Relaxed structures: GeSe

In a sheet of GeSe, one Se atom in 18 was replaced by P, S or Br. All runs used one cell of 36 atoms, in which the atoms and the in-plane lattice relaxed.

P substituting for Se in a sheet of GeSe, 1 in 18, relaxed in PBE (GPAW):
36
Lattice="12.621 0 0 0 11.7812 0 0 0 15.7906" pbc="T T F"
Se 2.186 2.955 6.497
Se 2.186 10.79 6.497
Se 6.399 2.947 6.576
Se 10.619 2.932 6.554
Se 2.199 6.872 6.553
Se 6.386 6.872 6.58
Se 10.609 6.872 6.581
Se 6.399 10.798 6.576
Se 10.619 10.813 6.554
Ge 4.612 0.982 6.692
Ge 8.841 0.982 6.714
Ge 0.41 4.903 6.704
Ge 4.586 4.904 6.737
Ge 8.833 4.888 6.734
Ge 0.41 8.842 6.704
Ge 4.586 8.841 6.737
Ge 8.833 8.857 6.734
Ge 0.366 0.982 6.795
Ge 2.39 2.861 9.017
Ge 2.39 10.884 9.017
Ge 11.099 2.791 9.089
Ge 6.732 2.947 9.094
Ge 2.526 6.872 9.082
Ge 6.689 6.872 9.098
Ge 10.935 6.872 9.089
Ge 6.732 10.798 9.094
Ge 11.099 10.954 9.089
P 0.198 0.982 9.203
Se 4.249 0.982 9.199
Se 8.523 0.982 9.238
Se 0.112 4.891 9.226
Se 4.268 4.888 9.238
Se 8.501 4.909 9.238
Se 8.501 8.836 9.238
Se 0.112 8.854 9.226
Se 4.268 8.857 9.238

Br substituting for Se in a sheet of GeSe, 1 in 18, relaxed in PBE (GPAW):
36
Lattice="12.996 0 0 0 11.8358 0 0 0 15.7906" pbc="T T F"
Se 2.255 2.965 6.643
Se 6.568 2.962 6.577
Se 10.898 2.966 6.599
Se 2.221 6.904 6.61
Se 6.63 6.904 6.555
Se 10.921 6.904 6.568
Se 2.255 10.843 6.643
Se 6.568 10.846 6.577
Se 10.898 10.843 6.599
Ge 0.556 0.986 6.706
Ge 4.779 0.986 6.702
Ge 9.123 0.986 6.664
Ge 4.815 4.934 6.651
Ge 9.112 4.944 6.665
Ge 0.422 4.957 6.686
Ge 0.422 8.852 6.686
Ge 4.815 8.874 6.651
Ge 9.112 8.864 6.665
Ge 6.898 2.9 9.095
Ge 11.048 3.2 9.101
Ge 2.641 6.904 9.117
Ge 6.94 6.904 9.057
Ge 11.249 6.904 9.097
Ge 11.048 10.609 9.101
Ge 6.898 10.908 9.095
Se 4.44 0.986 9.225
Se 8.732 0.986 9.175
Ge 2.67 3.021 9.159
Se 0.032 4.943 9.191
Se 8.754 4.892 9.193
Se 4.472 4.962 9.17
Se 4.472 8.847 9.17
Se 0.032 8.865 9.191
Se 8.754 8.917 9.193
Ge 2.67 10.788 9.159
Br 0.18 0.986 9.294
